Relaxed structures: Pt2AgSn4

In Pt2AgSn4, one Sn atom in 16 (4-fold site) was replaced by Al, Ga or Sb. All runs used one cell of 28 atoms, in which the atoms and the lattice relaxed.

Pt2AgSn4 (R-3m), relaxed in HSE06:
{"group": "R-3m", "cell": {"a": 4.406, "c": 27.695}, "sites": [["Ag", "3a", 0, 0, 0], ["Pt", "6c", 0, 0, 0.1003], ["Sn", "6c", 0, 0, 0.201], ["Sn", "6c", 0, 0, 0.39]]}

Al substituting for Sn (4-fold site) in Pt2AgSn4 (R-3m), 1 in 16, relaxed in r2SCAN:
{"group": "R3m", "cell": {"a": 8.764, "c": 27.664}, "sites": [["Ag", "3a", 0, 0, 0.9998], ["Ag", "9b", 0.1675, 0.335, 0.3331], ["Al", "3a", 0, 0, 0.2005], ["Pt", "3a", 0, 0, 0.1009], ["Pt", "3a", 0, 0, 0.9004], ["Pt", "9b", 0.0021, 0.501, 0.1003], ["Pt", "9b", 0.014, 0.507, 0.8989], ["Sn", "3a", 0, 0, 0.3899], ["Sn", "3a", 0, 0, 0.6109], ["Sn", "3a", 0, 0, 0.7993], ["Sn", "9b", 0.0016, 0.5008, 0.2013], ["Sn", "9b", 0.006, 0.503, 0.8005], ["Sn", "9b", 0.1667, 0.3335, 0.722], ["Sn", "9b", 0.1694, 0.3388, 0.9432]]}

Al substituting for Sn (4-fold site) in Pt2AgSn4 (R-3m), 1 in 16, relaxed in PBEsol:
{"group": "R3m", "cell": {"a": 8.711, "c": 27.501}, "sites": [["Ag", "3a", 0, 0, 0.0001], ["Ag", "9b", 0.0018, 0.5009, 0.0002], ["Al", "3a", 0, 0, 0.7998], ["Pt", "3a", 0, 0, 0.099], ["Pt", "3a", 0, 0, 0.8997], ["Pt", "9b", 0.1678, 0.3356, 0.2335], ["Pt", "9b", 0.1738, 0.3475, 0.4339], ["Sn", "3a", 0, 0, 0.2005], ["Sn", "3a", 0, 0, 0.3876], ["Sn", "3a", 0, 0, 0.6118], ["Sn", "9b", 0.0047, 0.5023, 0.3883], ["Sn", "9b", 0.1667, 0.3334, 0.9462], ["Sn", "9b", 0.1675, 0.3349, 0.1321], ["Sn", "9b", 0.1695, 0.3391, 0.5328]]}

Al substituting for Sn (4-fold site) in Pt2AgSn4 (R-3m), 1 in 16, relaxed in HSE06:
{"group": "R3m", "cell": {"a": 8.763, "c": 27.612}, "sites": [["Ag", "3a", 0, 0, 0.9997], ["Ag", "9b", 0.1675, 0.335, 0.3331], ["Al", "3a", 0, 0, 0.2008], ["Pt", "3a", 0, 0, 0.1009], ["Pt", "3a", 0, 0, 0.9001], ["Pt", "9b", 0.0019, 0.5009, 0.1005], ["Pt", "9b", 0.0123, 0.5061, 0.8988], ["Sn", "3a", 0, 0, 0.3913], ["Sn", "3a", 0, 0, 0.6096], ["Sn", "3a", 0, 0, 0.7992], ["Sn", "9b", 0.0015, 0.5008, 0.2014], ["Sn", "9b", 0.006, 0.503, 0.8004], ["Sn", "9b", 0.167, 0.3339, 0.7234], ["Sn", "9b", 0.1692, 0.3384, 0.9418]]}

Ga substituting for Sn (4-fold site) in Pt2AgSn4 (R-3m), 1 in 16, relaxed in r2SCAN:
{"group": "R3m", "cell": {"a": 8.76, "c": 27.743}, "sites": [["Ag", "3a", 0, 0, 0.9992], ["Ag", "9b", 0.0002, 0.5001, 0.9999], ["Ga", "3a", 0, 0, 0.2017], ["Pt", "3a", 0, 0, 0.0993], ["Pt", "3a", 0, 0, 0.9001], ["Pt", "9b", 0.0017, 0.5008, 0.1003], ["Pt", "9b", 0.0095, 0.5048, 0.8994], ["Sn", "3a", 0, 0, 0.3904], ["Sn", "3a", 0, 0, 0.6109], ["Sn", "3a", 0, 0, 0.7993], ["Sn", "9b", 0.0003, 0.5001, 0.3884], ["Sn", "9b", 0.0014, 0.5007, 0.2009], ["Sn", "9b", 0.0073, 0.5037, 0.8006], ["Sn", "9b", 0.1687, 0.3374, 0.9435]]}

Ga substituting for Sn (4-fold site) in Pt2AgSn4 (R-3m), 1 in 16, relaxed in PBEsol:
{"group": "R3m", "cell": {"a": 8.709, "c": 27.561}, "sites": [["Ag", "3a", 0, 0, 0.0007], ["Ag", "9b", 0.1667, 0.3335, 0.3334], ["Ga", "3a", 0, 0, 0.7988], ["Pt", "3a", 0, 0, 0.0994], ["Pt", "3a", 0, 0, 0.9011], ["Pt", "9b", 0.1676, 0.3351, 0.2335], ["Pt", "9b", 0.1716, 0.3433, 0.4335], ["Sn", "3a", 0, 0, 0.2006], ["Sn", "3a", 0, 0, 0.3876], ["Sn", "3a", 0, 0, 0.6113], ["Sn", "9b", 0.0036, 0.5018, 0.3882], ["Sn", "9b", 0.1668, 0.3336, 0.9464], ["Sn", "9b", 0.1674, 0.3347, 0.1325], ["Sn", "9b", 0.1702, 0.3404, 0.5327]]}

Ga substituting for Sn (4-fold site) in Pt2AgSn4 (R-3m), 1 in 16, relaxed in HSE06:
{"group": "R3m", "cell": {"a": 8.759, "c": 27.689}, "sites": [["Ag", "3a", 0, 0, 0.9991], ["Ag", "9b", 0.0006, 0.5003, 0], ["Ga", "3a", 0, 0, 0.2023], ["Pt", "3a", 0, 0, 0.0993], ["Pt", "3a", 0, 0, 0.8997], ["Pt", "9b", 0.0016, 0.5008, 0.1005], ["Pt", "9b", 0.008, 0.504, 0.8993], ["Sn", "3a", 0, 0, 0.3919], ["Sn", "3a", 0, 0, 0.6098], ["Sn", "3a", 0, 0, 0.7991], ["Sn", "9b", 0.0014, 0.5007, 0.201], ["Sn", "9b", 0.0073, 0.5037, 0.8004], ["Sn", "9b", 0.1667, 0.3334, 0.7231], ["Sn", "9b", 0.1685, 0.3371, 0.942]]}

Sb substituting for Sn (4-fold site) in Pt2AgSn4 (R-3m), 1 in 16, relaxed in r2SCAN:
{"group": "R3m", "cell": {"a": 8.835, "c": 27.678}, "sites": [["Ag", "3a", 0, 0, 0.9991], ["Ag", "9b", 0.1668, 0.3336, 0.3335], ["Pt", "3a", 0, 0, 0.1003], ["Pt", "3a", 0, 0, 0.8987], ["Pt", "9b", 0.0001, 0.5, 0.1005], ["Pt", "9b", 0.0013, 0.5007, 0.9], ["Sb", "3a", 0, 0, 0.7986], ["Sn", "3a", 0, 0, 0.2011], ["Sn", "3a", 0, 0, 0.3897], ["Sn", "3a", 0, 0, 0.6115], ["Sn", "9b", 0.0003, 0.5001, 0.799], ["Sn", "9b", 0.0033, 0.5016, 0.2018], ["Sn", "9b", 0.1667, 0.3333, 0.9444], ["Sn", "9b", 0.1679, 0.3359, 0.7212]]}

Sb substituting for Sn (4-fold site) in Pt2AgSn4 (R-3m), 1 in 16, relaxed in PBEsol:
{"group": "R3m", "cell": {"a": 8.784, "c": 27.463}, "sites": [["Ag", "3a", 0, 0, 0.9991], ["Ag", "9b", 0.1667, 0.3334, 0.3335], ["Pt", "3a", 0, 0, 0.0998], ["Pt", "3a", 0, 0, 0.8991], ["Pt", "9b", 0.0012, 0.5006, 0.9004], ["Pt", "9b", 0.1668, 0.3336, 0.4334], ["Sb", "3a", 0, 0, 0.7985], ["Sn", "3a", 0, 0, 0.2011], ["Sn", "3a", 0, 0, 0.3881], ["Sn", "3a", 0, 0, 0.6131], ["Sn", "9b", 0.0002, 0.5001, 0.7989], ["Sn", "9b", 0.0031, 0.5015, 0.2018], ["Sn", "9b", 0.1667, 0.3335, 0.946], ["Sn", "9b", 0.1679, 0.3357, 0.7197]]}

Sb substituting for Sn (4-fold site) in Pt2AgSn4 (R-3m), 1 in 16, relaxed in HSE06:
{"group": "R3m", "cell": {"a": 8.825, "c": 27.638}, "sites": [["Ag", "3a", 0, 0, 0.001], ["Ag", "9b", 0.1667, 0.3334, 0.3331], ["Pt", "3a", 0, 0, 0.1017], ["Pt", "3a", 0, 0, 0.8996], ["Pt", "9b", 0.0004, 0.5002, 0.8994], ["Pt", "9b", 0.1673, 0.3346, 0.4335], ["Sb", "3a", 0, 0, 0.2013], ["Sn", "3a", 0, 0, 0.3894], ["Sn", "3a", 0, 0, 0.6093], ["Sn", "3a", 0, 0, 0.7989], ["Sn", "9b", 0.0024, 0.5012, 0.6113], ["Sn", "9b", 0.1667, 0.3333, 0.7232], ["Sn", "9b", 0.1668, 0.3337, 0.5342], ["Sn", "9b", 0.1684, 0.3368, 0.1316]]}
